Relaxed structures: V3S4

In V3S4, one S atom in 16 (6-fold site) was replaced by B, O or F. All runs used one cell of 28 atoms, in which the atoms and the lattice relaxed.

V3S4 (P63/m), relaxed in r2SCAN+D3(BJ):
{"group": "P6_3/m", "cell": {"a": 9.008, "c": 3.218}, "sites": [["S", "2d", "1/3", "2/3", 0.75], ["S", "6h", 0.0526, 0.7081, 0.25], ["V", "6h", 0.1154, 0.4882, 0.25]]}

V3S4 (P63/m), relaxed in HSE03:
{"group": "P6_3/m", "cell": {"a": 9.065, "c": 3.18}, "sites": [["S", "2c", "1/3", "2/3", 0.25], ["S", "6h", 0.056, 0.3461, 0.75], ["V", "6h", 0.1093, 0.622, 0.75]]}

B substituting for S (6-fold site) in V3S4 (P63/m), 1 in 16, relaxed in r2SCAN:
{"group": "P-6", "cell": {"a": 8.984, "c": 6.511}, "sites": [["B", "1b", 0, 0, 0.5], ["S", "1a", 0, 0, 0], ["S", "2h", "1/3", "2/3", 0.251], ["S", "3j", 0.0186, 0.3732, 0], ["S", "3k", 0.0135, 0.3808, 0.5], ["S", "6l", 0.3221, 0.283, 0.2528], ["V", "3j", 0.1544, 0.6916, 0], ["V", "3k", 0.154, 0.7006, 0.5], ["V", "6l", 0.0358, 0.2014, 0.2709]]}

B substituting for S (6-fold site) in V3S4 (P63/m), 1 in 16, relaxed in PBEsol:
{"group": "P-6", "cell": {"a": 8.905, "c": 6.371}, "sites": [["B", "1b", 0, 0, 0.5], ["S", "1a", 0, 0, 0], ["S", "2h", "1/3", "2/3", 0.2499], ["S", "3j", 0.0167, 0.377, 0], ["S", "3k", 0.0139, 0.3836, 0.5], ["S", "6l", 0.3216, 0.2794, 0.2533], ["V", "3j", 0.1537, 0.6937, 0], ["V", "3k", 0.1553, 0.6988, 0.5], ["V", "6l", 0.0351, 0.202, 0.2671]]}

B substituting for S (6-fold site) in V3S4 (P63/m), 1 in 16, relaxed in r2SCAN+D3(BJ):
{"group": "P-6", "cell": {"a": 8.906, "c": 6.48}, "sites": [["B", "1a", 0, 0, 0], ["S", "1b", 0, 0, 0.5], ["S", "2h", "1/3", "2/3", 0.2494], ["S", "3j", 0.0115, 0.6305, 0], ["S", "3k", 0.0168, 0.6429, 0.5], ["S", "6l", 0.3246, 0.0418, 0.2471], ["V", "3j", 0.1539, 0.4533, 0], ["V", "3k", 0.1533, 0.4615, 0.5], ["V", "6l", 0.0364, 0.834, 0.2303]]}

B substituting for S (6-fold site) in V3S4 (P63/m), 1 in 16, relaxed in HSE03:
{"group": "P-6", "cell": {"a": 8.895, "c": 6.437}, "sites": [["B", "1a", 0, 0, 0], ["S", "1b", 0, 0, 0.5], ["S", "2h", "1/3", "2/3", 0.25], ["S", "3j", 0.0117, 0.6294, 0], ["S", "3k", 0.0169, 0.6418, 0.5], ["S", "6l", 0.3252, 0.0445, 0.2471], ["V", "3j", 0.153, 0.4485, 0], ["V", "3k", 0.1517, 0.4589, 0.5], ["V", "6l", 0.0408, 0.834, 0.2316]]}

B substituting for S (6-fold site) in V3S4 (P63/m), 1 in 16, relaxed in HSE06:
{"group": "P-6", "cell": {"a": 8.889, "c": 6.429}, "sites": [["B", "1b", 0, 0, 0.5], ["S", "1a", 0, 0, 0], ["S", "2i", "2/3", "1/3", 0.2499], ["S", "3j", 0.3752, 0.3585, 0], ["S", "3k", 0.3824, 0.3712, 0.5], ["S", "6l", 0.0453, 0.3256, 0.253], ["V", "3j", 0.4584, 0.1513, 0], ["V", "3k", 0.4473, 0.1529, 0.5], ["V", "6l", 0.2077, 0.166, 0.2682]]}

O substituting for S (6-fold site) in V3S4 (P63/m), 1 in 16, relaxed in r2SCAN:
{"group": "P3", "cell": {"a": 9.013, "c": 6.396}, "sites": [["O", "1a", 0, 0, 0.8763], ["S", "1a", 0, 0, 0.3732], ["S", "1b", "1/3", "2/3", 0.1234], ["S", "1b", "1/3", "2/3", 0.621], ["S", "3d", 0.0117, 0.3853, 0.8733], ["S", "3d", 0.0154, 0.3735, 0.3727], ["S", "3d", 0.3225, 0.2793, 0.6264], ["S", "3d", 0.3237, 0.2785, 0.1192], ["V", "3d", 0.0391, 0.2094, 0.6411], ["V", "3d", 0.0408, 0.2104, 0.1054], ["V", "3d", 0.1503, 0.6997, 0.3708], ["V", "3d", 0.1534, 0.7068, 0.874]]}

O substituting for S (6-fold site) in V3S4 (P63/m), 1 in 16, relaxed in PBEsol:
{"group": "P3", "cell": {"a": 8.904, "c": 6.3}, "sites": [["O", "1c", "2/3", "1/3", 0.127], ["S", "1a", 0, 0, 0.3787], ["S", "1a", 0, 0, 0.8754], ["S", "1c", "2/3", "1/3", 0.6271], ["S", "3d", 0.0274, 0.7086, 0.6271], ["S", "3d", 0.0406, 0.7198, 0.1271], ["S", "3d", 0.3894, 0.0096, 0.8805], ["S", "3d", 0.3895, 0.0096, 0.3736], ["V", "3d", 0.2145, 0.0317, 0.627], ["V", "3d", 0.216, 0.0363, 0.1272], ["V", "3d", 0.4601, 0.2957, 0.8932], ["V", "3d", 0.4602, 0.2956, 0.361]]}

O substituting for S (6-fold site) in V3S4 (P63/m), 1 in 16, relaxed in r2SCAN+D3(BJ):
{"group": "P3", "cell": {"a": 8.932, "c": 6.369}, "sites": [["O", "1a", 0, 0, 0.875], ["S", "1a", 0, 0, 0.373], ["S", "1b", "1/3", "2/3", 0.1242], ["S", "1b", "1/3", "2/3", 0.6214], ["S", "3d", 0.01, 0.3846, 0.8729], ["S", "3d", 0.0134, 0.3745, 0.3727], ["S", "3d", 0.3253, 0.2789, 0.6264], ["S", "3d", 0.3258, 0.2788, 0.1195], ["V", "3d", 0.0396, 0.2097, 0.6384], ["V", "3d", 0.0401, 0.2096, 0.1072], ["V", "3d", 0.1498, 0.6999, 0.3725], ["V", "3d", 0.1532, 0.7059, 0.8733]]}

O substituting for S (6-fold site) in V3S4 (P63/m), 1 in 16, relaxed in HSE03:
{"group": "P3", "cell": {"a": 8.98, "c": 6.283}, "sites": [["O", "1a", 0, 0, 0.1207], ["S", "1a", 0, 0, 0.6262], ["S", "1b", "1/3", "2/3", 0.3797], ["S", "1b", "1/3", "2/3", 0.8751], ["S", "3d", 0.0122, 0.6263, 0.1272], ["S", "3d", 0.0128, 0.6317, 0.6276], ["S", "3d", 0.3244, 0.0496, 0.3742], ["S", "3d", 0.3254, 0.0499, 0.8801], ["V", "3d", 0.0452, 0.8286, 0.3692], ["V", "3d", 0.0452, 0.8302, 0.8862], ["V", "3d", 0.1493, 0.4402, 0.6273], ["V", "3d", 0.1517, 0.4421, 0.127]]}

O substituting for S (6-fold site) in V3S4 (P63/m), 1 in 16, relaxed in HSE06:
{"group": "P3", "cell": {"a": 8.994, "c": 6.265}, "sites": [["O", "1a", 0, 0, 0.8772], ["S", "1a", 0, 0, 0.3736], ["S", "1c", "2/3", "1/3", 0.1247], ["S", "1c", "2/3", "1/3", 0.6206], ["S", "3d", 0.05, 0.3247, 0.6259], ["S", "3d", 0.0505, 0.3254, 0.12], ["S", "3d", 0.3816, 0.3686, 0.3723], ["S", "3d", 0.3858, 0.3736, 0.8731], ["V", "3d", 0.2161, 0.17, 0.1144], ["V", "3d", 0.2172, 0.1713, 0.6307], ["V", "3d", 0.4389, 0.1491, 0.3724], ["V", "3d", 0.4409, 0.1511, 0.8733]]}

F substituting for S (6-fold site) in V3S4 (P63/m), 1 in 16, relaxed in r2SCAN:
{"group": "P3", "cell": {"a": 9.075, "c": 6.434}, "sites": [["F", "1c", "2/3", "1/3", 0.1162], ["S", "1a", 0, 0, 0.3728], ["S", "1a", 0, 0, 0.8787], ["S", "1c", "2/3", "1/3", 0.6245], ["S", "3d", 0.039, 0.7133, 0.1256], ["S", "3d", 0.0495, 0.7252, 0.6263], ["S", "3d", 0.3912, 0.0198, 0.875], ["S", "3d", 0.3917, 0.0207, 0.376], ["V", "3d", 0.2216, 0.0461, 0.6259], ["V", "3d", 0.2248, 0.0462, 0.1254], ["V", "3d", 0.4434, 0.2969, 0.389], ["V", "3d", 0.4446, 0.2968, 0.8628]]}

F substituting for S (6-fold site) in V3S4 (P63/m), 1 in 16, relaxed in r2SCAN+D3(BJ):
{"group": "P3", "cell": {"a": 8.995, "c": 6.403}, "sites": [["F", "1a", 0, 0, 0.8825], ["S", "1a", 0, 0, 0.3753], ["S", "1b", "1/3", "2/3", 0.1215], ["S", "1b", "1/3", "2/3", 0.6269], ["S", "3d", 0.0062, 0.3806, 0.8745], ["S", "3d", 0.0074, 0.3913, 0.374], ["S", "3d", 0.3154, 0.2752, 0.6241], ["S", "3d", 0.3159, 0.2756, 0.1249], ["V", "3d", 0.0365, 0.2227, 0.6122], ["V", "3d", 0.0366, 0.2217, 0.1364], ["V", "3d", 0.1543, 0.7118, 0.8743], ["V", "3d", 0.1573, 0.7117, 0.3743]]}
